Relaxed structures: Zr3TiCo4Ge4

A uniaxial stress strained Zr3TiCo4Ge4 along [100]. Positive strain is tensile. Indices refer to the conventional cell of the ordered crystal (Pm). The atoms and the rest of the lattice relaxed, so that the only stress is the imposed one.

Zr3TiCo4Ge4 (Pm), +0.8% uniaxial strain along [100], relaxed in r2SCAN (VASP):
{"group": "Pm", "cell": {"a": 6.523, "b": 3.883, "c": 7.097, "beta": 90.09}, "sites": [["Co", "1a", 0.1347, 0, 0.4296], ["Co", "1a", 0.6367, 0, 0.0742], ["Co", "1b", 0.3619, 0.5, 0.935], ["Co", "1b", 0.8596, 0.5, 0.5679], ["Ge", "1a", 0.2804, 0, 0.1122], ["Ge", "1a", 0.7646, 0, 0.3926], ["Ge", "1b", 0.2298, 0.5, 0.5956], ["Ge", "1b", 0.726, 0.5, 0.8973], ["Ti", "1b", 0.4964, 0.5, 0.2942], ["Zr", "1a", 0.0098, 0, 0.8001], ["Zr", "1a", 0.5069, 0, 0.6992], ["Zr", "1b", 0.9934, 0.5, 0.2021]]}

Zr3TiCo4Ge4 (Pm), +0.8% uniaxial strain along [100], relaxed in PBEsol (VASP):
{"group": "Pm", "cell": {"a": 6.467, "b": 3.859, "c": 7.069, "beta": 90.16}, "sites": [["Co", "1a", 0.1367, 0, 0.43], ["Co", "1a", 0.6391, 0, 0.0727], ["Co", "1b", 0.3598, 0.5, 0.9349], ["Co", "1b", 0.8573, 0.5, 0.5676], ["Ge", "1a", 0.2811, 0, 0.1139], ["Ge", "1a", 0.7646, 0, 0.3911], ["Ge", "1b", 0.2292, 0.5, 0.5974], ["Ge", "1b", 0.7257, 0.5, 0.8958], ["Ti", "1b", 0.495, 0.5, 0.2964], ["Zr", "1a", 0.011, 0, 0.8022], ["Zr", "1a", 0.508, 0, 0.6973], ["Zr", "1b", 0.9925, 0.5, 0.2007]]}

Zr3TiCo4Ge4 (Pm), +1.6% uniaxial strain along [100], relaxed in r2SCAN (VASP):
{"group": "Pm", "cell": {"a": 6.575, "b": 3.877, "c": 7.081, "beta": 90.08}, "sites": [["Co", "1a", 0.1332, 0, 0.4296], ["Co", "1a", 0.6351, 0, 0.0747], ["Co", "1b", 0.3631, 0.5, 0.9348], ["Co", "1b", 0.8609, 0.5, 0.568], ["Ge", "1a", 0.2803, 0, 0.1123], ["Ge", "1a", 0.7649, 0, 0.3927], ["Ge", "1b", 0.2299, 0.5, 0.5957], ["Ge", "1b", 0.7258, 0.5, 0.8973], ["Ti", "1b", 0.4972, 0.5, 0.2939], ["Zr", "1a", 0.0092, 0, 0.8002], ["Zr", "1a", 0.5064, 0, 0.699], ["Zr", "1b", 0.9938, 0.5, 0.2018]]}

Zr3TiCo4Ge4 (Pm), +1.6% uniaxial strain along [100], relaxed in PBEsol (VASP):
{"group": "Pm", "cell": {"a": 6.519, "b": 3.852, "c": 7.052, "beta": 90.14}, "sites": [["Co", "1a", 0.1353, 0, 0.43], ["Co", "1a", 0.6374, 0, 0.0732], ["Co", "1b", 0.3611, 0.5, 0.9347], ["Co", "1b", 0.8586, 0.5, 0.5678], ["Ge", "1a", 0.2812, 0, 0.1139], ["Ge", "1a", 0.765, 0, 0.3912], ["Ge", "1b", 0.2293, 0.5, 0.5975], ["Ge", "1b", 0.7255, 0.5, 0.8958], ["Ti", "1b", 0.4958, 0.5, 0.2961], ["Zr", "1a", 0.0104, 0, 0.8023], ["Zr", "1a", 0.5075, 0, 0.6971], ["Zr", "1b", 0.993, 0.5, 0.2004]]}

Zr3TiCo4Ge4 (Pm), +2.4% uniaxial strain along [100], relaxed in r2SCAN (VASP):
{"group": "Pm", "cell": {"a": 6.626, "b": 3.87, "c": 7.065, "beta": 90.07}, "sites": [["Co", "1a", 0.1318, 0, 0.4297], ["Co", "1a", 0.6336, 0, 0.075], ["Co", "1b", 0.3643, 0.5, 0.9347], ["Co", "1b", 0.8622, 0.5, 0.5682], ["Ge", "1a", 0.2803, 0, 0.1124], ["Ge", "1a", 0.7652, 0, 0.3928], ["Ge", "1b", 0.2301, 0.5, 0.5957], ["Ge", "1b", 0.7256, 0.5, 0.8972], ["Ti", "1b", 0.4981, 0.5, 0.2935], ["Zr", "1a", 0.0087, 0, 0.8003], ["Zr", "1a", 0.5059, 0, 0.6988], ["Zr", "1b", 0.9943, 0.5, 0.2016]]}

Zr3TiCo4Ge4 (Pm), +2.4% uniaxial strain along [100], relaxed in PBEsol (VASP):
{"group": "Pm", "cell": {"a": 6.57, "b": 3.846, "c": 7.035, "beta": 90.12}, "sites": [["Co", "1a", 0.1338, 0, 0.43], ["Co", "1a", 0.6359, 0, 0.0736], ["Co", "1b", 0.3623, 0.5, 0.9346], ["Co", "1b", 0.86, 0.5, 0.568], ["Ge", "1a", 0.2812, 0, 0.114], ["Ge", "1a", 0.7653, 0, 0.3913], ["Ge", "1b", 0.2294, 0.5, 0.5976], ["Ge", "1b", 0.7253, 0.5, 0.8958], ["Ti", "1b", 0.4968, 0.5, 0.2957], ["Zr", "1a", 0.0097, 0, 0.8024], ["Zr", "1a", 0.5069, 0, 0.6969], ["Zr", "1b", 0.9935, 0.5, 0.2002]]}

Zr3TiCo4Ge4 (Pm), +2.4% uniaxial strain along [100], other dimensions held, relaxed in r2SCAN (VASP):
{"group": "Pm", "cell": {"a": 6.626, "b": 3.89, "c": 7.113, "beta": 90.11}, "sites": [["Co", "1a", 0.1319, 0, 0.4296], ["Co", "1a", 0.6337, 0, 0.0752], ["Co", "1b", 0.3645, 0.5, 0.9349], ["Co", "1b", 0.8621, 0.5, 0.5682], ["Ge", "1a", 0.2799, 0, 0.1119], ["Ge", "1a", 0.7649, 0, 0.3931], ["Ge", "1b", 0.2301, 0.5, 0.5952], ["Ge", "1b", 0.726, 0.5, 0.8977], ["Ti", "1b", 0.4979, 0.5, 0.2925], ["Zr", "1a", 0.0089, 0, 0.7994], ["Zr", "1a", 0.5062, 0, 0.6998], ["Zr", "1b", 0.9941, 0.5, 0.2026]]}

Zr3TiCo4Ge4 (Pm), +2.4% uniaxial strain along [100], other dimensions held, relaxed in PBEsol (VASP):
{"group": "Pm", "cell": {"a": 6.57, "b": 3.867, "c": 7.085, "beta": 90.18}, "sites": [["Co", "1a", 0.1341, 0, 0.4299], ["Co", "1a", 0.6361, 0, 0.0736], ["Co", "1b", 0.3623, 0.5, 0.9347], ["Co", "1b", 0.8598, 0.5, 0.568], ["Ge", "1a", 0.2807, 0, 0.1135], ["Ge", "1a", 0.765, 0, 0.3916], ["Ge", "1b", 0.2294, 0.5, 0.5971], ["Ge", "1b", 0.7257, 0.5, 0.8962], ["Ti", "1b", 0.4965, 0.5, 0.2949], ["Zr", "1a", 0.0099, 0, 0.8015], ["Zr", "1a", 0.5072, 0, 0.6977], ["Zr", "1b", 0.9933, 0.5, 0.2011]]}
